Computed properties of Hf2Ta2C3N (Pmmm)

The starting structure is that of HfC (Fm-3m), with 1/4 of the C replaced by N and 1/2 of the Hf replaced by Ta in one ordered arrangement.

We optimised the atoms and lattice with plane-wave r2SCAN in our DFT code, keeping the symmetry. For comparison we relaxed it with PBEsol (our DFT code) and the machine-learned potential PET-OMat-S.

Computing times, on virtual CPUs of a shared Intel Xeon server
Method | k-points | One run
r2SCAN (our DFT code) | 12×9×6 | 2.6 min on 1 CPU
r2SCAN (VASP) | 12×9×6 | not given
PBEsol (our DFT code) | 12×9×6 | 92 s on 1 CPU
r2SCAN+SOC (our DFT code) | 12×9×6 | 3.3 min on 2 CPUs
HSE06 (our DFT code) | 10×7×5 | 1.8 min on 4 CPUs
PET-OMat-S | n/a | under 1 s on 1 CPU
One run is the wall time to compute the 8-atom cell from scratch, at fixed geometry with those k-points, plus any analysis of its bands, orbitals and charges, which differs between methods.

The formation energy's elemental references include diamond-cubic C. The density of states is a broadened average over interpolated bands, and can be 20% or more from the value at the Fermi level itself.

data_Hf2Ta2C3N
_symmetry_space_group_name_H-M 'Pmmm'
_symmetry_Int_Tables_number 47
_cell_length_a 3.221
_cell_length_b 4.481
_cell_length_c 6.44
_cell_angle_alpha 90
_cell_angle_beta 90
_cell_angle_gamma 90
loop_
_atom_site_label
_atom_site_fract_x
_atom_site_fract_y
_atom_site_fract_z
C1 0 0.5 0.5
C2 0.5 0 0.2464
N1 0 0.5 0
Hf1 0 0 0
Hf2 0 0 0.5
Ta1 0.5 0.5 0.2678

At 0 K, PET-OMat-S finds no imaginary vibration in a supercell of 32 atoms.

Formation energy (eV/atom): r2SCAN gives −1.109, PBEsol gives −1.036, PET-OMat-S gives −1.003
Volume per atom (Å³): r2SCAN gives 11.62, PBEsol gives 11.41, PET-OMat-S gives 11.73
Bulk modulus (GPa): PBEsol gives 291, PET-OMat-S gives 271
Density of states at E_F (states/eV per atom): r2SCAN gives 0.21, PBEsol gives 0.22
Shear modulus (GPa): PBEsol gives 205, PET-OMat-S gives 186
Debye temperature from elasticity (K): PBEsol gives 560, PET-OMat-S gives 536

It has no band gap in r2SCAN, and the states at the Fermi level are mainly Ta d and Hf d. It has none in HSE06 either.